Relaxed structures: WAl4

In WAl4, one Al atom in 24 (site 4 of 7) was replaced by Zn, Ga or Pb. All runs used one cell of 30 atoms, in which the atoms and the lattice relaxed.

WAl4 (Cm), relaxed in r2SCAN (our DFT code):
{"group": "Cm", "cell": {"a": 5.242, "b": 17.686, "c": 5.201, "beta": 99.81}, "sites": [["Al", "2a", 0.3423, 0.5, 0.4791], ["Al", "2a", 0.4851, 0, 0.8397], ["Al", "4b", 0.1746, 0.1182, 0.7766], ["Al", "4b", 0.2979, 0.2339, 0.413], ["Al", "4b", 0.317, 0.3751, 0.1882], ["Al", "4b", 0.3356, 0.077, 0.3027], ["Al", "4b", 0.4669, 0.2496, 0.9218], ["W", "2a", 0.4992, 0.5, 0.0001], ["W", "4b", 0.1606, 0.3636, 0.6639]]}

WAl4 (Cm), relaxed in PBEsol (our DFT code):
{"group": "Cm", "cell": {"a": 5.242, "b": 17.682, "c": 5.203, "beta": 99.95}, "sites": [["Al", "2a", 0.3444, 0.5, 0.4802], ["Al", "2a", 0.4859, 0, 0.8406], ["Al", "4b", 0.1753, 0.1183, 0.7767], ["Al", "4b", 0.3032, 0.2346, 0.4123], ["Al", "4b", 0.3114, 0.376, 0.1866], ["Al", "4b", 0.3328, 0.0771, 0.3042], ["Al", "4b", 0.4674, 0.2497, 0.9221], ["W", "2a", 0.4988, 0.5, 0.9996], ["W", "4b", 0.1613, 0.3635, 0.6635]]}

WAl4 (started in Cm), relaxed in BEEF-vdW (VASP):
30
Lattice="4.3788 -0.0004 5.1443 -6.1643 0 5.1671 2.6361 -8.8977 -0.0053" pbc="T T T"
Al 1.484 -6.683 0.967
Al 1.488 -1.371 1.562
Al 1.221 -4.169 2.115
Al -1.249 0 2.472
W 0.258 -6.469 3.421
W -2.377 -2.428 3.427
W 2.894 -2.428 3.416
Al -2.401 -6.785 4.011
Al 2.871 -6.785 4
Al 0.235 -2.113 4.004
Al -3.469 0 4.333
Al 1.802 0 4.321
Al 4.274 -4.452 4.747
Al -0.998 -4.452 4.759
Al -3.633 -4.445 4.764
Al 1.638 -4.446 4.753
W 4.371 -0.001 5.142
W -0.9 -0.001 5.153
Al 0.591 -6.683 6.123
Al -2.045 -2.216 6.129
Al 3.227 -2.216 6.118
Al -2.041 -7.527 6.724
Al 3.23 -7.527 6.712
Al 0.595 -1.371 6.717
Al -2.308 -4.73 7.277
Al 2.964 -4.73 7.265
Al 0.328 -4.169 7.27
Al -2.142 0 7.627
W -0.634 -6.469 8.577
Al -0.658 -2.113 9.16

WAl4 (Cm), relaxed in HSE06 (our DFT code):
{"group": "Cm", "cell": {"a": 5.246, "b": 17.726, "c": 5.217, "beta": 99.98}, "sites": [["Al", "2a", 0.0119, 0.5, 0.1575], ["Al", "2a", 0.1552, 0, 0.5176], ["Al", "4b", 0.033, 0.2498, 0.0806], ["Al", "4b", 0.169, 0.423, 0.6927], ["Al", "4b", 0.1922, 0.2641, 0.5884], ["Al", "4b", 0.1928, 0.1226, 0.8165], ["Al", "4b", 0.3245, 0.3824, 0.2214], ["W", "2a", 0.4975, 0.5, 0.9972], ["W", "4b", 0.3403, 0.1369, 0.3387]]}

Zn substituting for Al (site 4 of 7) in WAl4 (Cm), 1 in 24, relaxed in r2SCAN (our DFT code):
30
Lattice="4.3605 -0.0019 5.1176 -6.1133 0.0136 5.1189 2.6316 -8.855 -0.0082" pbc="T T T"
Al 1.5 -6.649 0.958
Al 1.495 -1.348 1.563
Al 1.262 -4.157 2.122
Al -1.241 0 2.456
W 0.266 -6.434 3.397
W -2.354 -2.415 3.407
W 2.879 -2.371 3.431
Al -2.371 -6.755 3.964
Al 2.863 -6.736 3.95
Al 0.233 -2.091 3.974
Al -0.801 -8.845 4.301
Al 4.42 -8.839 4.279
Al 4.252 -4.432 4.619
Al -3.602 -4.413 4.726
Al -0.976 -4.438 4.718
Al 1.637 -4.401 4.736
W 1.748 -8.847 5.108
W 4.352 -0.009 5.118
Al 0.641 -6.63 6.079
Al -2.006 -2.216 6.097
Al 3.257 -2.221 6.096
Al -1.997 -7.453 6.658
Al 3.248 -7.497 6.66
Al 0.615 -1.37 6.665
Zn -2.294 -4.717 7.139
Al 2.957 -4.703 7.229
Al 0.284 -4.147 7.255
Al 0.501 -8.841 7.552
W -0.586 -6.45 8.526
Al -0.633 -2.085 9.111

Zn substituting for Al (site 4 of 7) in WAl4 (Cm), 1 in 24, relaxed in PBEsol (our DFT code):
30
Lattice="4.3533 0.0031 5.1091 -6.1222 0.0142 5.1265 2.6282 -8.845 -0.0178" pbc="T T T"
Al 1.466 -6.652 0.945
Al 1.478 -1.344 1.565
Al 1.291 -4.168 2.119
Al -1.238 0 2.461
W 0.26 -6.426 3.39
W -2.358 -2.416 3.408
W 2.876 -2.373 3.42
Al 2.857 -6.724 3.934
Al -2.378 -6.743 3.954
Al 0.229 -2.092 3.971
Al 4.414 -8.831 4.27
Al -3.438 0.009 4.316
Al 4.246 -4.424 4.612
Al -3.609 -4.41 4.733
Al -0.984 -4.434 4.721
Al 1.63 -4.396 4.735
W 1.733 -8.835 5.094
W 4.342 0.002 5.106
Al 0.603 -6.634 6.066
Al -2.043 -2.201 6.09
Al 3.218 -2.196 6.079
Al 3.222 -7.48 6.65
Al -2.025 -7.429 6.653
Al 0.589 -1.366 6.669
Zn -2.273 -4.685 7.142
Al 2.975 -4.675 7.218
Al 0.301 -4.151 7.249
Al -2.133 0.013 7.567
W -0.6 -6.437 8.517
Al -0.647 -2.077 9.107

Zn substituting for Al (site 4 of 7) in WAl4 (Cm), 1 in 24, relaxed in BEEF-vdW (VASP):
30
Lattice="4.3793 -0.0032 5.1419 -6.1563 0.013 5.1573 2.6475 -8.9139 -0.01" pbc="T T T"
Al 1.488 -6.698 0.966
Al 1.491 -1.363 1.57
Al 1.274 -4.185 2.12
Al -1.244 0.001 2.472
W 0.268 -6.476 3.419
W -2.368 -2.431 3.431
W 2.893 -2.387 3.447
Al -2.38 -6.788 4.003
Al 2.885 -6.777 3.979
Al 0.237 -2.112 3.998
Al 4.436 -8.902 4.299
Al -3.465 0.009 4.336
Al -0.985 -4.46 4.744
Al 4.273 -4.46 4.663
Al -3.631 -4.443 4.758
Al 1.643 -4.437 4.76
W 1.747 -8.906 5.134
W 4.366 -0.01 5.138
Al 0.615 -6.681 6.116
Al -2.043 -2.222 6.137
Al 3.247 -2.23 6.13
Al -2.026 -7.515 6.712
Al 3.244 -7.546 6.704
Al 0.6 -1.379 6.708
Zn -2.301 -4.748 7.185
Al 2.982 -4.733 7.252
Al 0.305 -4.182 7.282
Al 0.504 -8.9 7.598
W -0.593 -6.497 8.58
Al -0.644 -2.109 9.161

Zn substituting for Al (site 4 of 7) in WAl4 (Cm), 1 in 24, relaxed in HSE06 (our DFT code):
30
Lattice="4.3589 -0.007 5.1279 -6.1248 0.0147 5.1409 2.6392 -8.8751 -0.0068" pbc="T T T"
W 0.006 -0.013 0.013
Al 1.468 -6.698 0.939
Al 1.465 -1.359 1.588
Al 1.311 -4.195 2.124
Al 1.409 -8.87 2.479
W 0.264 -6.435 3.393
W -2.359 -2.427 3.407
W 2.878 -2.375 3.427
Al -2.37 -6.779 4.001
Al 2.865 -6.766 3.981
Al 0.234 -2.088 4.003
Al -0.786 -8.861 4.341
Al 4.433 -8.858 4.296
Al 4.256 -4.44 4.615
Al -3.61 -4.431 4.731
Al -0.975 -4.438 4.713
Al 1.639 -4.423 4.737
W -0.874 0.002 5.147
Al 0.589 -6.688 6.069
Al -2.056 -2.184 6.094
Al 3.208 -2.192 6.093
Al -2.031 -7.48 6.711
Al 3.221 -7.514 6.704
Al 0.581 -1.374 6.712
Zn -2.255 -4.706 7.16
Al 3.005 -4.688 7.237
Al 0.337 -4.195 7.268
Al 0.5 -8.859 7.586
W -0.591 -6.466 8.54
Al -0.636 -2.087 9.154

Ga substituting for Al (site 4 of 7) in WAl4 (Cm), 1 in 24, relaxed in r2SCAN (our DFT code):
30
Lattice="4.3543 0.0024 5.1172 -6.1303 -0.0023 5.1402 2.6171 -8.8511 -0.0066" pbc="T T T"
W -0.003 -0.003 0.006
Al 1.454 -6.666 0.949
Al 1.484 -1.369 1.559
Al 1.231 -4.169 2.126
Al -1.248 -0.004 2.467
W 0.246 -6.436 3.401
W -2.369 -2.422 3.409
W 2.878 -2.408 3.405
Al -2.401 -6.767 3.985
Al 2.842 -6.748 3.985
Al 0.23 -2.091 3.984
Al 4.413 -8.843 4.301
Al -3.442 -0.002 4.322
Al -3.619 -4.423 4.723
Al -0.994 -4.428 4.714
Al 1.621 -4.412 4.741
Al 4.244 -4.424 4.688
W 1.728 -8.848 5.125
Al 0.594 -6.65 6.087
Al -2.029 -2.192 6.089
Al 3.223 -2.204 6.085
Al -2.037 -7.49 6.693
Al 3.204 -7.499 6.689
Al 0.596 -1.367 6.682
Ga -2.283 -4.682 7.192
Al 2.947 -4.702 7.231
Al 0.319 -4.149 7.238
Al 0.477 -8.85 7.589
W -0.638 -6.427 8.527
Al -0.657 -2.088 9.12

Ga substituting for Al (site 4 of 7) in WAl4 (Cm), 1 in 24, relaxed in PBEsol (our DFT code):
30
Lattice="4.3486 0.0036 5.1108 -6.1341 -0.0008 5.1439 2.6169 -8.8436 -0.0114" pbc="T T T"
Al 1.435 -6.669 0.941
Al 1.469 -1.369 1.562
Al 1.253 -4.175 2.12
Al -1.24 -0.003 2.472
W 0.246 -6.428 3.397
W -2.369 -2.421 3.409
W 2.878 -2.409 3.399
Al -2.402 -6.757 3.981
Al 2.841 -6.741 3.971
Al 0.228 -2.092 3.983
Al 4.411 -8.837 4.293
Al -3.443 -0.001 4.325
Al -3.62 -4.419 4.729
Al -0.996 -4.427 4.718
Al 1.619 -4.41 4.737
Al 4.241 -4.42 4.686
W 1.72 -8.84 5.116
W 4.343 0.002 5.113
Al 0.565 -6.654 6.076
Al -2.06 -2.18 6.082
Al 3.19 -2.187 6.072
Al -2.053 -7.474 6.689
Al 3.189 -7.483 6.679
Al 0.575 -1.364 6.685
Ga -2.269 -4.668 7.196
Al 2.961 -4.684 7.224
Al 0.332 -4.153 7.234
Al -2.137 0.002 7.598
W -0.642 -6.419 8.522
Al -0.664 -2.087 9.115

Ga substituting for Al (site 4 of 7) in WAl4 (Cm), 1 in 24, relaxed in BEEF-vdW (VASP):
30
Lattice="4.3739 0.0001 5.1425 -6.1688 -0.0015 5.175 2.6343 -8.9077 -0.0072" pbc="T T T"
Al 1.451 -6.711 0.958
Al 1.484 -1.384 1.564
Al 1.241 -4.192 2.124
Al -1.247 -0.003 2.481
W 0.253 -6.475 3.422
W -2.379 -2.436 3.432
W 2.894 -2.422 3.424
Al -2.406 -6.798 4.023
Al 2.866 -6.785 4.012
Al 0.235 -2.111 4.008
Al 4.431 -8.902 4.319
Al -3.471 -0.001 4.345
Al -0.999 -4.452 4.743
Al 4.267 -4.451 4.729
Al -3.641 -4.451 4.755
Al 1.631 -4.446 4.766
W 4.367 -0.005 5.145
W 1.731 -8.905 5.152
Al 0.573 -6.697 6.123
Al -2.061 -2.202 6.129
Al 3.218 -2.216 6.121
Al -2.061 -7.546 6.743
Al 3.208 -7.544 6.73
Al 0.585 -1.376 6.722
Ga -2.293 -4.721 7.234
Al 2.966 -4.735 7.259
Al 0.332 -4.178 7.265
Al 0.486 -8.906 7.632
W -0.639 -6.472 8.581
Al -0.662 -2.113 9.168

Ga substituting for Al (site 4 of 7) in WAl4 (Cm), 1 in 24, relaxed in HSE06 (our DFT code):
30
Lattice="4.3499 0.0024 5.122 -6.14 -0.0005 5.1587 2.62 -8.8739 -0.0112" pbc="T T T"
W 0.013 -0.002 0.018
Al 1.422 -6.717 0.929
Al 1.455 -1.372 1.584
Al 1.271 -4.206 2.123
Al -1.241 -0.003 2.49
W 0.241 -6.441 3.393
W -2.376 -2.439 3.405
W 2.872 -2.426 3.394
Al -2.402 -6.793 4.006
Al 2.843 -6.779 3.995
Al 0.227 -2.085 4.005
Al 4.426 -8.868 4.317
Al -3.435 0 4.35
Al -3.623 -4.44 4.723
Al -0.996 -4.433 4.712
Al 1.62 -4.435 4.732
Al 4.244 -4.428 4.68
W 1.739 -8.87 5.145
Al 0.542 -6.706 6.075
Al -2.086 -2.158 6.08
Al 3.169 -2.168 6.069
Al -2.067 -7.507 6.728
Al 3.178 -7.512 6.714
Al 0.56 -1.367 6.72
Ga -2.253 -4.666 7.209
Al 2.984 -4.68 7.236
Al 0.356 -4.191 7.245
Al -2.139 0.001 7.631
W -0.648 -6.434 8.533
Al -0.667 -2.082 9.149

Pb substituting for Al (site 4 of 7) in WAl4 (Cm), 1 in 24, relaxed in r2SCAN (our DFT code):
30
Lattice="4.3656 -0.0252 5.1528 -6.1624 -0.0087 5.1898 2.646 -8.9449 0.0226" pbc="T T T"
W 0.026 -0.017 0.032
Al 1.442 -6.781 0.983
Al 1.469 -1.449 1.568
Al 1.053 -4.142 2.21
Al 1.416 -8.95 2.535
W -2.369 -2.454 3.421
W 2.872 -2.427 3.44
W 0.273 -6.498 3.456
Al -2.363 -6.858 4.139
Al 2.894 -6.852 4.144
Al 0.249 -2.071 4.052
Al 4.482 -8.952 4.406
Al -3.436 -0.014 4.379
Al -3.637 -4.466 4.589
Al -0.949 -4.426 4.639
Al 1.667 -4.486 4.759
Al 4.285 -4.473 4.808
W 1.769 -8.943 5.215
Al 3.195 -2.243 6.125
Al -2.079 -2.123 6.106
Al 0.58 -6.761 6.157
Al 3.203 -7.633 6.843
Al 0.585 -1.384 6.761
Al -2.019 -7.734 6.881
Al 2.9 -4.865 7.25
Pb -2.368 -4.813 7.158
Al 0.381 -4.172 7.176
Al 0.522 -8.949 7.727
W -0.592 -6.536 8.649
Al -0.668 -2.13 9.189

Pb substituting for Al (site 4 of 7) in WAl4 (Cm), 1 in 24, relaxed in PBEsol (our DFT code):
30
Lattice="4.3614 -0.0276 5.1451 -6.1654 -0.0084 5.1895 2.648 -8.9353 0.0228" pbc="T T T"
W 0.02 -0.017 0.029
Al 1.442 -6.774 0.988
Al 1.45 -1.452 1.57
Al 1.086 -4.154 2.194
Al 1.422 -8.941 2.539
W -2.371 -2.451 3.421
W 2.871 -2.429 3.433
W 0.274 -6.493 3.458
Al 0.244 -2.074 4.048
Al -2.362 -6.845 4.143
Al 2.892 -6.846 4.128
Al 4.48 -8.947 4.4
Al -3.44 -0.013 4.375
Al -3.641 -4.456 4.6
Al -0.95 -4.423 4.642
Al 1.666 -4.483 4.75
Al 4.284 -4.473 4.805
W 1.761 -8.934 5.209
Al 3.166 -2.232 6.113
Al -2.111 -2.116 6.098
Al 0.559 -6.76 6.153
Al 3.195 -7.616 6.83
Al 0.566 -1.383 6.76
Al -2.023 -7.722 6.876
Al 2.919 -4.851 7.24
Pb -2.342 -4.804 7.157
Al 0.396 -4.175 7.175
Al 0.527 -8.942 7.724
W -0.592 -6.536 8.651
Al -0.677 -2.133 9.179

Pb substituting for Al (site 4 of 7) in WAl4 (Cm), 1 in 24, relaxed in BEEF-vdW (VASP):
30
Lattice="4.3878 -0.0291 5.1801 -6.2019 -0.0105 5.2242 2.6632 -9.0048 0.0259" pbc="T T T"
W 0.024 -0.02 0.029
Al 1.44 -6.83 0.998
Al 1.47 -1.473 1.567
Al 1.051 -4.164 2.216
Al 1.436 -9.01 2.554
W -2.379 -2.47 3.443
W 0.281 -6.54 3.483
W 2.888 -2.443 3.46
Al 0.253 -2.086 4.077
Al -2.366 -6.893 4.194
Al 2.922 -6.894 4.182
Al 4.504 -9.017 4.431
Al -3.464 -0.017 4.402
Al -3.661 -4.493 4.607
Al -0.949 -4.45 4.667
Al 1.683 -4.52 4.782
Al 4.315 -4.502 4.85
W 1.774 -9.003 5.248
Al -2.107 -2.138 6.149
Al 0.559 -6.81 6.2
Al 3.193 -2.256 6.162
Al 0.58 -1.392 6.801
Al -2.034 -7.807 6.94
Al 3.208 -7.683 6.893
Pb -2.39 -4.868 7.202
Al 0.386 -4.195 7.201
Al 2.913 -4.909 7.282
Al 0.534 -9.011 7.774
W -0.589 -6.594 8.713
Al -0.674 -2.157 9.233

Pb substituting for Al (site 4 of 7) in WAl4 (Cm), 1 in 24, relaxed in HSE06 (our DFT code):
30
Lattice="4.3587 -0.0284 5.1489 -6.1735 -0.0066 5.2036 2.6515 -8.9637 0.0198" pbc="T T T"
W 0.035 -0.018 0.045
Al 1.435 -6.82 0.977
Al 1.441 -1.447 1.593
Al 1.096 -4.179 2.197
Al -1.23 -0.006 2.534
W -2.382 -2.469 3.42
W 2.863 -2.451 3.426
W 0.264 -6.503 3.451
Al 2.888 -6.881 4.13
Al 0.241 -2.072 4.064
Al -2.369 -6.88 4.151
Al 4.492 -8.976 4.411
Al -3.436 -0.01 4.392
Al -3.638 -4.475 4.596
Al -0.951 -4.436 4.641
Al 1.666 -4.509 4.748
Al 4.283 -4.48 4.793
W 1.775 -8.966 5.231
Al 0.543 -6.808 6.149
Al 3.15 -2.218 6.107
Al -2.139 -2.097 6.099
Al 3.188 -7.639 6.845
Al 0.552 -1.391 6.784
Al -2.036 -7.734 6.895
Pb -2.338 -4.799 7.159
Al 2.931 -4.846 7.243
Al 0.402 -4.211 7.183
Al 0.522 -8.969 7.752
W -0.607 -6.541 8.655
Al -0.685 -2.124 9.208
